Relaxed structures: WHfO4

Biaxial strain was applied to WHfO4 in the (001) plane. Positive strain is tensile. Indices refer to the conventional cell of the ordered crystal (Cmmm). On the tetragonal axes of the simpler crystal in which Hf and W aren't told apart, (001) is of the type {001}. The atoms and the rest of the lattice relaxed, so that the only stress is the imposed one.

WHfO4 (Cmmm), -2.4% biaxial strain in the (001) plane, relaxed in PBE (Quantum ESPRESSO):
{"group": "Cmmm", "cell": {"a": 6.66, "b": 6.83, "c": 3.154}, "sites": [["Hf", "2b", 0, 0.5, 0], ["O", "4h", 0.2012, 0.5, 0.5], ["O", "4i", 0, 0.1948, 0], ["W", "2d", 0, 0, 0.5]]}

WHfO4 (Cmmm), -1.2% biaxial strain in the (001) plane, relaxed in PBE (Quantum ESPRESSO):
{"group": "Cmmm", "cell": {"a": 6.742, "b": 6.914, "c": 3.11}, "sites": [["Hf", "2b", 0, 0.5, 0], ["O", "4h", 0.2027, 0.5, 0.5], ["O", "4i", 0, 0.1968, 0], ["W", "2d", 0, 0, 0.5]]}

WHfO4 (Cmmm), +1.2% biaxial strain in the (001) plane, relaxed in PBE (Quantum ESPRESSO):
{"group": "Cmmm", "cell": {"a": 6.906, "b": 7.082, "c": 3.025}, "sites": [["Hf", "2b", 0, 0.5, 0], ["O", "4h", 0.2057, 0.5, 0.5], ["O", "4i", 0, 0.2005, 0], ["W", "2d", 0, 0, 0.5]]}

WHfO4 (Cmmm), +2.4% biaxial strain in the (001) plane, relaxed in PBE (Quantum ESPRESSO):
{"group": "Cmmm", "cell": {"a": 6.988, "b": 7.166, "c": 2.987}, "sites": [["Hf", "2b", 0, 0.5, 0], ["O", "4h", 0.2074, 0.5, 0.5], ["O", "4i", 0, 0.2015, 0], ["W", "2d", 0, 0, 0.5]]}

WHfO4 (Cmmm), +2.4% biaxial strain in the (001) plane, other dimensions held, relaxed in PBE (Quantum ESPRESSO):
{"group": "Cmmm", "cell": {"a": 6.988, "b": 7.166, "c": 3.066}, "sites": [["Hf", "2b", 0, 0.5, 0], ["O", "4h", 0.204, 0.5, 0.5], ["O", "4i", 0, 0.1985, 0], ["W", "2d", 0, 0, 0.5]]}
